Relaxed structures: MgZnO2

Shear strain was applied to MgZnO2 between [110] and [001]. The strain is the decrease of the right angle between them, in hundredths of a radian. Indices refer to the conventional cell of the ordered crystal (P-4m2). On the cubic axes of the simpler crystal in which Mg and Zn aren't told apart, [001] is of the type <100> and [110] is of the type <100>. Only the atoms relaxed in the strained cells.

MgZnO2 (P-4m2), relaxed in PBEsol:
{"group": "P-4m2", "cell": {"a": 3.238, "c": 9.039}, "sites": [["Mg", "2g", 0, 0.5, 0.1265], ["O", "1b", 0.5, 0.5, 0], ["O", "1c", 0.5, 0.5, 0.5], ["O", "2e", 0, 0, 0.2501], ["Zn", "2g", 0, 0.5, 0.6247]]}

MgZnO2 (P-4m2), +1.8% shear strain between [110] and [001], relaxed in PBEsol:
{"group": "C2", "cell": {"a": 4.579, "b": 4.579, "c": 9.039, "beta": 91.03}, "sites": [["Mg", "4c", 0.2494, 0.7483, 0.8735], ["O", "2a", 0, 0.5013, 0], ["O", "2b", 0, 0.5023, 0.5], ["O", "4c", 0.0003, 0.002, 0.2501], ["Zn", "4c", 0.2495, 0.2479, 0.6247]]}

MgZnO2 (P-4m2), +3.6% shear strain between [110] and [001], relaxed in PBEsol:
{"group": "C2", "cell": {"a": 4.579, "b": 4.579, "c": 9.04, "beta": 92.06}, "sites": [["Mg", "4c", 0.2489, 0.2465, 0.3735], ["O", "2a", 0, 0.0047, 0], ["O", "2b", 0, 0.0026, 0.5], ["O", "4c", 0.0005, 0.504, 0.7502], ["Zn", "4c", 0.249, 0.7459, 0.1246]]}

MgZnO2 (P-4m2), +5.4% shear strain between [110] and [001], relaxed in PBEsol:
{"group": "C2", "cell": {"a": 4.58, "b": 4.579, "c": 9.042, "beta": 93.09}, "sites": [["Mg", "4c", 0.2483, 0.2448, 0.3734], ["O", "2a", 0, 0.007, 0], ["O", "2b", 0, 0.0039, 0.5], ["O", "4c", 0.0007, 0.5059, 0.7503], ["Zn", "4c", 0.2485, 0.7438, 0.1246]]}
